Computed properties of ZrTi2TaN4 (R3m)

ZrTi2TaN4 was built from ZrTi2VN4 (R3m; itself made from TiN by substitution) by replacing V by Ta.

Our DFT code relaxed the cell in r2SCAN, with our DFT code's soft PAW datasets, plane waves to 500 eV, Gaussian smearing of 0.1 eV. A copy was also relaxed with PBEsol (our DFT code) and the machine-learned potential PET-OMAD-S.

Computing times, on virtual CPUs of a shared AMD EPYC server
Method | k-points | One run
r2SCAN (our DFT code) | 15×15×15 | 3.4 min on 1 CPU
r2SCAN (VASP) | 15×15×15 | not given
PBEsol (our DFT code) | 15×15×15 | 2.1 min on 1 CPU
rSCAN (VASP) | 15×15×15 | not given
HSE06 (our DFT code) | 12×12×12 | 1.7 min on 16 CPUs
PET-OMAD-S | n/a | under 1 s on 1 CPU
One run is the wall time to compute the 8-atom cell from scratch, at fixed geometry with those k-points, plus any analysis of its bands, orbitals and charges, which differs between methods.

The density of states is a broadened average over interpolated bands, and can be 20% or more from the value at the Fermi level itself.

The crystal is trigonal (R3m). Its primitive cell in fractional coordinates:
a, b, c = 3.082, 3.082, 10.277 Å; α, β, γ = 98.62°, 98.62°, 60°
N 0.6284 0.6284 0.8851
N 0.8784 0.8784 0.6351
N 0.1194 0.1194 0.3583
N 0.374 0.374 0.1219
Ti 0.0012 0.0012 0.0037
Ti 0.7473 0.7473 0.2419
Ta 0.2531 0.2531 0.7594
Zr 0.4982 0.4982 0.4945

Formation energy (eV/atom): r2SCAN gives −1.692, PBEsol gives −1.699, PET-OMAD-S gives −1.745
Volume per atom (Å³): r2SCAN gives 10.41, PBEsol gives 10.21, PET-OMAD-S gives 10.20
Bulk modulus (GPa): PBEsol gives 300, PET-OMAD-S gives 264
Density of states at E_F (states/eV per atom): r2SCAN gives 0.39, PBEsol gives 0.39
Shear modulus (GPa): PBEsol gives 173, PET-OMAD-S gives 138
Debye temperature from elasticity (K): PBEsol gives 683, PET-OMAD-S gives 611
Highest phonon at Γ (cm⁻¹): PBEsol gives 572, PET-OMAD-S gives 590

It has no band gap in r2SCAN. It has none in HSE06 either.

At 0 K, PBEsol finds an imaginary vibration in a supercell of 1000 atoms, which may only come from too few k-points.